Relaxed structures: MgSnPAs

Films of MgSnPAs with (010) faces were cut to different thicknesses. Each has the bulk's composition, and bare surfaces. Indices refer to the conventional cell of the ordered crystal (Cc). On the tetragonal axes of the simpler crystal in which Mg and Sn aren't told apart, (010) is of the type {110}. The in-plane lattice was held at the bulk's, and all atoms relaxed.

The (010) surface of MgSnPAs (Cc), 4.2 Å film, relaxed in HSE06 (VASP):
8
Lattice="7.2314 -0.0036 0 -2.2291 6.8369 0 0 0 15.1775" pbc="T T F"
P 2.784 5.899 6.21
As 0.322 2.446 6.416
Sn 2.441 3.74 7.182
Mg 6.953 0.049 7.438
Mg 3.337 0.051 7.739
Sn -1.175 3.742 7.995
As 3.937 2.444 8.762
P -0.832 5.901 8.967

The (010) surface of MgSnPAs (Cc), 4.2 Å film, relaxed in PBEsol (VASP):
8
Lattice="7.2281 -0.0006 0 -2.2253 6.8329 0 0 0 15.1775" pbc="T T F"
P 2.788 5.902 6.194
As 0.346 2.425 6.414
Sn 2.453 3.747 7.2
Mg 6.911 0.06 7.491
Mg 3.297 0.061 7.686
Sn -1.161 3.747 7.977
As 3.96 2.425 8.763
P -0.826 5.902 8.984

The (010) surface of MgSnPAs (Cc), 4.2 Å film, relaxed in r2SCAN (VASP):
8
Lattice="7.2399 -0.0097 0 -2.2375 6.8471 0 0 0 15.1775" pbc="T T F"
P 2.778 5.91 6.215
As 0.322 2.442 6.418
Sn 2.446 3.742 7.178
Mg 6.958 0.045 7.438
Mg 3.338 0.049 7.739
Sn -1.174 3.747 8
As 3.941 2.437 8.759
P -0.842 5.915 8.963

The (010) surface of MgSnPAs (Cc), 8.5 Å film, relaxed in HSE06 (VASP):
16
Lattice="7.2314 -0.0036 0 -2.2291 6.8369 0 0 0 19.4097" pbc="T T F"
P 2.598 5.991 6.215
As 0.094 2.683 6.363
Mg 7.023 0.095 6.969
Sn 2.379 3.748 7.004
Mg 1.502 6.721 8.395
Sn -0.964 3.425 8.627
As 3.82 2.491 8.726
P -0.915 5.954 8.705
P 0.2 2.536 10.705
As 2.706 5.91 10.683
Sn 0.151 0.007 10.783
Mg 2.617 3.302 11.015
Sn 3.493 0.33 12.406
Mg 5.908 3.513 12.441
As -1.021 6.101 13.046
P 3.713 2.573 13.195

The (010) surface of MgSnPAs (Cc), 8.5 Å film, relaxed in PBEsol (VASP):
16
Lattice="7.2281 -0.0006 0 -2.2253 6.8329 0 0 0 19.4097" pbc="T T F"
P 2.594 5.991 6.197
As 0.088 2.691 6.352
Mg 7.003 0.11 6.995
Sn 2.38 3.747 7.019
Mg 1.509 6.71 8.378
Sn -0.953 3.419 8.63
P -0.899 5.952 8.7
As 3.82 2.481 8.752
P 0.214 2.535 10.71
As 2.708 5.898 10.658
Sn 0.16 0.002 10.779
Mg 2.622 3.294 11.032
Sn 3.493 0.33 12.391
Mg 5.89 3.527 12.414
As -1.025 6.107 13.058
P 3.706 2.575 13.213

The (010) surface of MgSnPAs (Cc), 8.5 Å film, relaxed in r2SCAN (VASP):
16
Lattice="7.2399 -0.0097 0 -2.2375 6.8471 0 0 0 19.4097" pbc="T T F"
P 2.597 6.007 6.227
As 0.086 2.684 6.355
Mg 7.039 0.094 6.963
Sn 2.38 3.749 6.986
Mg 1.498 6.725 8.404
Sn -0.968 3.426 8.626
As 3.816 2.486 8.723
P -0.919 5.963 8.697
P 0.2 2.539 10.713
As 2.697 5.909 10.687
Sn 0.151 0.002 10.784
Mg 2.616 3.301 11.006
Sn 3.499 0.326 12.424
Mg 5.92 3.518 12.447
As -1.033 6.108 13.054
P 3.716 2.583 13.183

The (010) surface of MgSnPAs (Cc), 12.7 Å film, relaxed in HSE06 (VASP):
24
Lattice="7.2314 -0.0036 0 -2.2291 6.8369 0 0 0 23.6419" pbc="T T F"
P 2.561 6.044 6.22
As 0.053 2.705 6.382
Mg 6.996 0.115 6.983
Sn 2.34 3.791 6.966
Mg 1.471 6.744 8.418
As 3.791 2.507 8.654
Sn -0.999 3.438 8.654
P -0.94 5.963 8.723
P 0.161 2.549 10.727
As 2.669 5.998 10.684
Sn 0.132 0.023 10.786
Mg 2.571 3.37 10.85
Mg -1.045 3.372 12.792
Sn 3.748 0.021 12.856
P 3.777 2.547 12.914
As -0.947 6 12.958
P 2.676 5.961 14.919
As 0.175 2.509 14.988
Sn 2.617 3.436 14.988
Mg -2.145 6.746 15.223
Mg 3.381 0.117 16.659
Sn 5.955 3.789 16.676
As 3.669 2.703 17.26
P -1.055 6.045 17.422

The (010) surface of MgSnPAs (Cc), 12.7 Å film, relaxed in PBEsol (VASP):
24
Lattice="7.2281 -0.0006 0 -2.2253 6.8329 0 0 0 23.6419" pbc="T T F"
P 2.555 6.046 6.196
As 0.043 2.71 6.38
Mg 6.97 0.129 7.023
Sn 2.338 3.792 6.977
Mg 1.471 6.728 8.394
As 3.789 2.49 8.666
Sn -0.992 3.43 8.665
P -0.929 5.959 8.732
P 0.178 2.552 10.739
As 2.672 6.001 10.657
Sn 0.14 0.024 10.8
Mg 2.578 3.376 10.851
Sn 3.754 0.024 12.842
Mg -1.036 3.376 12.79
P 3.792 2.552 12.903
As -0.942 6.001 12.985
P 2.685 5.959 14.909
As 0.175 2.49 14.976
Sn 2.622 3.43 14.976
Mg -2.144 6.728 15.248
Mg 3.356 0.129 16.619
Sn 5.952 3.792 16.665
As 3.658 2.71 17.262
P -1.06 6.046 17.446

The (010) surface of MgSnPAs (Cc), 12.7 Å film, relaxed in r2SCAN (VASP):
24
Lattice="7.2399 -0.0097 0 -2.2375 6.8471 0 0 0 23.6419" pbc="T T F"
P 2.56 6.057 6.223
As 0.044 2.707 6.372
Sn 2.339 3.792 6.946
Mg 7.01 0.114 6.974
Mg 1.466 6.748 8.419
As 3.785 2.5 8.649
Sn -1.006 3.439 8.651
P -0.944 5.973 8.713
P 0.164 2.556 10.733
As 2.665 6 10.679
Sn 0.134 0.023 10.784
Mg 2.575 3.373 10.845
Mg -1.045 3.378 12.796
Sn 3.754 0.019 12.858
P 3.784 2.552 12.909
As -0.955 6.004 12.963
P 2.676 5.968 14.929
As 0.165 2.505 14.992
Sn 2.614 3.434 14.991
Mg -2.154 6.753 15.223
Mg 3.39 0.119 16.668
Sn 5.959 3.787 16.696
As 3.664 2.702 17.27
P -1.06 6.061 17.419
